Relaxed structures: Sn2Pb2SSe3

Hydrostatic pressure was applied to Sn2Pb2SSe3. The atoms and the lattice relaxed at each pressure.

Sn2Pb2SSe3 (P3m1), unstable to distortion according to a learned potential, relaxed in r2SCAN (VASP):
{"group": "P3m1", "cell": {"a": 5.082, "c": 12.371}, "sites": [["Pb", "1b", "1/3", "2/3", 0.4791], ["Pb", "1c", "2/3", "1/3", 0.2223], ["S", "1b", "1/3", "2/3", 0.2011], ["Se", "1b", "1/3", "2/3", 0.7146], ["Se", "1c", "2/3", "1/3", 0.4576], ["Se", "1c", "2/3", "1/3", 0.9609], ["Sn", "1b", "1/3", "2/3", 0.9843], ["Sn", "1c", "2/3", "1/3", 0.7318]]}

Sn2Pb2SSe3 (P3m1), at 1.5 GPa, relaxed in r2SCAN (VASP):
{"group": "P3m1", "cell": {"a": 5.021, "c": 12.113}, "sites": [["Pb", "1b", "1/3", "2/3", 0.4736], ["Pb", "1c", "2/3", "1/3", 0.2205], ["S", "1b", "1/3", "2/3", 0.2064], ["Se", "1b", "1/3", "2/3", 0.7169], ["Se", "1c", "2/3", "1/3", 0.4644], ["Se", "1c", "2/3", "1/3", 0.9636], ["Sn", "1b", "1/3", "2/3", 0.9807], ["Sn", "1c", "2/3", "1/3", 0.7256]]}

Sn2Pb2SSe3 (P3m1), at 1.5 GPa, relaxed in PBEsol (VASP):
{"group": "P3m1", "cell": {"a": 4.97, "c": 11.935}, "sites": [["Pb", "1b", "1/3", "2/3", 0.4657], ["Pb", "1c", "2/3", "1/3", 0.2183], ["S", "1b", "1/3", "2/3", 0.2136], ["Se", "1b", "1/3", "2/3", 0.7212], ["Se", "1c", "2/3", "1/3", 0.4709], ["Se", "1c", "2/3", "1/3", 0.9669], ["Sn", "1b", "1/3", "2/3", 0.9746], ["Sn", "1c", "2/3", "1/3", 0.7206]]}

Sn2Pb2SSe3 (P3m1), at 3 GPa, relaxed in r2SCAN (VASP):
{"group": "P3m1", "cell": {"a": 4.967, "c": 11.941}, "sites": [["Pb", "1b", "1/3", "2/3", 0.4676], ["Pb", "1c", "2/3", "1/3", 0.2188], ["S", "1b", "1/3", "2/3", 0.2116], ["Se", "1b", "1/3", "2/3", 0.7199], ["Se", "1c", "2/3", "1/3", 0.4699], ["Se", "1c", "2/3", "1/3", 0.9663], ["Sn", "1b", "1/3", "2/3", 0.9762], ["Sn", "1c", "2/3", "1/3", 0.7214]]}

Sn2Pb2SSe3 (P3m1), at 3 GPa, relaxed in PBEsol (VASP):
{"group": "P3m1", "cell": {"a": 4.92, "c": 11.827}, "sites": [["Pb", "1b", "1/3", "2/3", 0.4645], ["Pb", "1c", "2/3", "1/3", 0.2183], ["S", "1b", "1/3", "2/3", 0.2143], ["Se", "1b", "1/3", "2/3", 0.7218], ["Se", "1c", "2/3", "1/3", 0.4719], ["Se", "1c", "2/3", "1/3", 0.9671], ["Sn", "1b", "1/3", "2/3", 0.9736], ["Sn", "1c", "2/3", "1/3", 0.7203]]}

Sn2Pb2SSe3 (P3m1), at 4.5 GPa, relaxed in r2SCAN (VASP):
{"group": "P3m1", "cell": {"a": 4.923, "c": 11.84}, "sites": [["Pb", "1b", "1/3", "2/3", 0.465], ["Pb", "1c", "2/3", "1/3", 0.2183], ["S", "1b", "1/3", "2/3", 0.2136], ["Se", "1b", "1/3", "2/3", 0.7214], ["Se", "1c", "2/3", "1/3", 0.472], ["Se", "1c", "2/3", "1/3", 0.9671], ["Sn", "1b", "1/3", "2/3", 0.9738], ["Sn", "1c", "2/3", "1/3", 0.7205]]}

Sn2Pb2SSe3 (P3m1), at 4.5 GPa, relaxed in PBEsol (VASP):
{"group": "P3m1", "cell": {"a": 4.876, "c": 11.732}, "sites": [["Pb", "1b", "1/3", "2/3", 0.464], ["Pb", "1c", "2/3", "1/3", 0.2185], ["S", "1b", "1/3", "2/3", 0.2142], ["Se", "1b", "1/3", "2/3", 0.7218], ["Se", "1c", "2/3", "1/3", 0.4725], ["Se", "1c", "2/3", "1/3", 0.9672], ["Sn", "1b", "1/3", "2/3", 0.9733], ["Sn", "1c", "2/3", "1/3", 0.7202]]}
